Relaxed structures: ScGeSbTe4

One point defect at a time was put into ScGeSbTe4: Ge vacancy (site 2 of 2); Te vacancy (next to 2 Ge and 3 Sb); Te vacancy (next to 1 Ge, 1 Sb and 2 Sc). The perfect cell has 28 atoms. Its lattice was held, and the atoms relaxed.

ScGeSbTe4 (P1), relaxed in PBEsol:
28
Lattice="6.6395 -2.9568 -0.0017 1.2303 2.9568 10.5833 -6.6395 -8.8705 0.0017" pbc="T T T"
Te -0.029 -8.88 0.076
Te -0.029 -2.966 0.076
Te -3.991 -8.858 1.414
Te 2.649 -5.901 1.412
Te -1.442 -5.919 2.621
Te 5.198 -2.962 2.619
Sc -1.346 -8.879 2.708
Sc -1.346 -2.966 2.708
Te 1.165 -8.872 3.909
Sc 1.159 -5.915 3.879
Te 1.165 -2.959 3.909
Sc 1.159 -0.002 3.879
Ge -2.538 -5.91 5.243
Te 3.77 -5.931 5.173
Ge 4.101 -2.953 5.241
Te 3.77 -0.018 5.173
Te -0.105 -5.943 6.523
Te -0.105 -0.029 6.523
Te -4.219 -5.908 7.874
Te 2.421 -2.951 7.872
Sb 2.837 -5.896 8.018
Sb 2.837 0.017 8.018
Sb -1.324 -5.886 9.139
Sb 5.315 -2.929 9.138
Te -1.467 -2.953 9.603
Te 5.173 0.004 9.601
Ge -5.128 -5.911 10.554
Ge 1.511 -2.954 10.552

A neutral Ge vacancy (site 2 of 2) in ScGeSbTe4 (P1), 28-atom cell, relaxed in PBEsol:
27
Lattice="6.6395 -2.9568 -0.0017 1.2303 2.9568 10.5833 -6.6395 -8.8705 0.0017" pbc="T T T"
Te -0.043 -8.87 0.129
Te 0.028 -2.954 0.124
Ge 6.627 -2.942 0.065
Te -4.017 -9.061 1.421
Te 2.634 -5.781 1.436
Te 5.246 -2.93 2.56
Sc -1.357 -8.892 2.75
Te -1.406 -5.908 2.689
Sc -1.385 -2.908 2.721
Sc 1.157 0.074 3.909
Sc 1.189 -5.833 3.966
Te 1.166 -2.884 3.963
Te 1.15 -8.831 4.085
Te 3.804 -5.927 5.226
Te 3.745 0.035 5.168
Ge -2.601 -5.886 5.278
Te -0.099 -5.521 6.586
Te 0.007 -0.715 6.569
Te -4.151 -5.929 7.869
Te 2.492 -3.007 7.922
Sb 2.656 -0.02 7.88
Sb 2.822 -5.932 8.033
Te 5.633 0.001 8.63
Sb 5.355 -2.91 9.065
Sb -1.423 -5.887 9.262
Te -1.565 -2.946 9.818
Ge 1.447 -2.952 10.53

A neutral Te vacancy (next to 2 Ge and 3 Sb) in ScGeSbTe4 (P1), 28-atom cell, relaxed in PBEsol:
27
Lattice="6.6395 -2.9568 -0.0017 1.2303 2.9568 10.5833 -6.6395 -8.8705 0.0017" pbc="T T T"
Ge 0.325 -5.944 0.02
Te 0.035 -2.953 0.107
Ge 0.123 0.044 0.314
Te -3.985 -8.892 1.402
Te 2.666 -5.904 1.42
Te -1.454 -5.924 2.612
Te 5.156 -2.947 2.606
Sc -1.331 -8.866 2.699
Sc -1.365 -2.949 2.701
Te 1.178 -2.9 3.847
Sc 1.134 -5.85 3.916
Sc 1.161 0.106 3.86
Te 1.127 -8.839 4.028
Ge -2.439 -6.014 5.199
Te 3.729 -5.936 5.193
Te 3.765 -0.015 5.15
Ge 4.107 -3.124 5.376
Te -0.074 -0.619 6.501
Te -0.056 -5.723 6.553
Te 2.543 -2.901 7.901
Sb 2.854 0 8.001
Sb 2.826 -6.254 8.099
Sb -1.626 -5.572 9.027
Sb 5.443 -2.78 9.056
Te 5.474 0.095 9.086
Te -1.552 -2.831 9.746
Te 1.042 -5.912 10.58

A neutral Te vacancy (next to 1 Ge, 1 Sb and 2 Sc) in ScGeSbTe4 (P1), 28-atom cell, relaxed in PBEsol:
27
Lattice="6.6395 -2.9568 -0.0017 1.2303 2.9568 10.5833 -6.6395 -8.8705 0.0017" pbc="T T T"
Te -0.141 -8.892 0.056
Te -0.002 -2.926 0.05
Te 2.666 -5.732 1.424
Te -1.404 -5.922 2.566
Te 5.24 -2.867 2.579
Sc -1.37 -2.894 2.654
Sc -1.038 -8.837 2.769
Te 1.2 -2.836 3.81
Te 1.357 -8.877 3.99
Sc 1.13 -5.808 3.995
Sc 1.007 0.025 4.155
Te -2.881 -8.86 5.017
Te 3.791 -5.907 5.149
Ge -2.356 -5.976 5.237
Ge 4.066 -2.987 5.18
Te -0.015 -5.79 6.52
Te -0.198 -0.048 6.601
Te -4.217 -5.945 7.844
Te 2.418 -2.987 7.884
Sb 2.762 -5.953 7.986
Sb 2.803 -0.074 7.977
Te 5.39 0.08 9.072
Te -1.348 -3.068 9.284
Sb 5.149 -2.996 9.362
Sb -2.021 -6.009 9.79
Ge 1.415 -3.133 10.546
Ge -4.905 -6.011 10.555
